Relaxed structures: NbAuAl

In NbAuAl, every Nb atom was replaced by Ti, Mo or Ta. Each began in the structure of NbAuAl, and the atoms and the lattice relaxed within its symmetry.

NbAuAl (I4mm), relaxed in r2SCAN-L (VASP):
{"group": "I4mm", "cell": {"a": 2.991, "c": 11.203}, "sites": [["Al", "2a", 0, 0, 0.3342], ["Au", "2a", 0, 0, 0.6838], ["Nb", "2a", 0, 0, 0.0002]]}

NbAuAl (I4mm), relaxed in rSCAN (GPAW):
{"group": "I4mm", "cell": {"a": 2.994, "c": 11.12}, "sites": [["Al", "2a", 0, 0, 0.3334], ["Au", "2a", 0, 0, 0.6843], ["Nb", "2a", 0, 0, 0.0005]]}

NbAuAl (I4mm), relaxed in WC (SIESTA):
{"group": "I4mm", "cell": {"a": 2.981, "c": 11.125}, "sites": [["Al", "2a", 0, 0, 0.3344], ["Au", "2a", 0, 0, 0.682], ["Nb", "2a", 0, 0, 0.0016]]}

TiAuAl (I4mm), relaxed in r2SCAN-L (VASP):
{"group": "I4mm", "cell": {"a": 2.942, "c": 11.29}, "sites": [["Al", "2a", 0, 0, 0.3394], ["Au", "2a", 0, 0, 0.6786], ["Ti", "2a", 0, 0, 0]]}

TiAuAl (I4mm), relaxed in rSCAN (GPAW):
{"group": "I4mm", "cell": {"a": 2.946, "c": 11.229}, "sites": [["Al", "2a", 0, 0, 0.3386], ["Au", "2a", 0, 0, 0.6788], ["Ti", "2a", 0, 0, 0.0007]]}

TiAuAl (I4mm), relaxed in WC (SIESTA):
{"group": "I4mm", "cell": {"a": 2.954, "c": 11.085}, "sites": [["Al", "2a", 0, 0, 0.3388], ["Au", "2a", 0, 0, 0.677], ["Ti", "2a", 0, 0, 0.0023]]}

MoAuAl (I4mm), relaxed in PBEsol (our DFT code):
{"group": "I4mm", "cell": {"a": 2.758, "c": 12.212}, "sites": [["Al", "2a", 0, 0, 0.3415], ["Au", "2a", 0, 0, 0.6763], ["Mo", "2a", 0, 0, 0.0003]]}

MoAuAl (I4mm), relaxed in r2SCAN-L (VASP):
{"group": "I4mm", "cell": {"a": 2.777, "c": 12.367}, "sites": [["Al", "2a", 0, 0, 0.3419], ["Au", "2a", 0, 0, 0.6773], ["Mo", "2a", 0, 0, 0.9989]]}

MoAuAl (I4mm), relaxed in rSCAN (GPAW):
{"group": "I4mm", "cell": {"a": 2.773, "c": 12.333}, "sites": [["Al", "2a", 0, 0, 0.342], ["Au", "2a", 0, 0, 0.6769], ["Mo", "2a", 0, 0, 0.9992]]}

MoAuAl (I4mm), relaxed in WC (SIESTA):
{"group": "I4mm", "cell": {"a": 2.774, "c": 12.218}, "sites": [["Al", "2a", 0, 0, 0.3415], ["Au", "2a", 0, 0, 0.6758], ["Mo", "2a", 0, 0, 0.0007]]}

TaAuAl (I4mm), relaxed in PBEsol (our DFT code):
{"group": "I4mm", "cell": {"a": 2.959, "c": 11.142}, "sites": [["Al", "2a", 0, 0, 0.3346], ["Au", "2a", 0, 0, 0.6818], ["Ta", "2a", 0, 0, 0.0017]]}

TaAuAl (I4mm), relaxed in r2SCAN-L (VASP):
{"group": "I4mm", "cell": {"a": 2.972, "c": 11.291}, "sites": [["Al", "2a", 0, 0, 0.3353], ["Au", "2a", 0, 0, 0.6823], ["Ta", "2a", 0, 0, 0.0004]]}

TaAuAl (I4mm), relaxed in rSCAN (GPAW):
{"group": "I4mm", "cell": {"a": 2.977, "c": 11.205}, "sites": [["Al", "2a", 0, 0, 0.3346], ["Au", "2a", 0, 0, 0.6828], ["Ta", "2a", 0, 0, 0.0007]]}

TaAuAl (I4mm), relaxed in WC (SIESTA):
{"group": "I4mm", "cell": {"a": 2.963, "c": 11.211}, "sites": [["Al", "2a", 0, 0, 0.3355], ["Au", "2a", 0, 0, 0.6808], ["Ta", "2a", 0, 0, 0.0019]]}

MoAuAl (I4mm), held on the lattice of NbAuAl, relaxed in r2SCAN (our DFT code):
{"group": "I4mm", "cell": {"a": 2.996, "c": 11.067}, "sites": [["Al", "2a", 0, 0, 0.3372], ["Au", "2a", 0, 0, 0.6798], ["Mo", "2a", 0, 0, 0.0011]]}

MoAuAl (I4mm), held on the lattice of NbAuAl, relaxed in PBEsol (our DFT code):
{"group": "I4mm", "cell": {"a": 2.974, "c": 11.053}, "sites": [["Al", "2a", 0, 0, 0.3386], ["Au", "2a", 0, 0, 0.678], ["Mo", "2a", 0, 0, 0.0015]]}

MoAuAl (I4mm), held on the lattice of NbAuAl, relaxed in r2SCAN-L (VASP):
{"group": "I4mm", "cell": {"a": 2.99, "c": 11.207}, "sites": [["Al", "2a", 0, 0, 0.3388], ["Au", "2a", 0, 0, 0.6795], ["Mo", "2a", 0, 0, 0.9999]]}

MoAuAl (I4mm), held on the lattice of NbAuAl, relaxed in rSCAN (GPAW):
{"group": "I4mm", "cell": {"a": 2.994, "c": 11.12}, "sites": [["Al", "2a", 0, 0, 0.3382], ["Au", "2a", 0, 0, 0.6795], ["Mo", "2a", 0, 0, 0.0004]]}

MoAuAl (I4mm), held on the lattice of NbAuAl, relaxed in WC (SIESTA):
{"group": "I4mm", "cell": {"a": 2.981, "c": 11.124}, "sites": [["Al", "2a", 0, 0, 0.3392], ["Au", "2a", 0, 0, 0.6773], ["Mo", "2a", 0, 0, 0.0016]]}
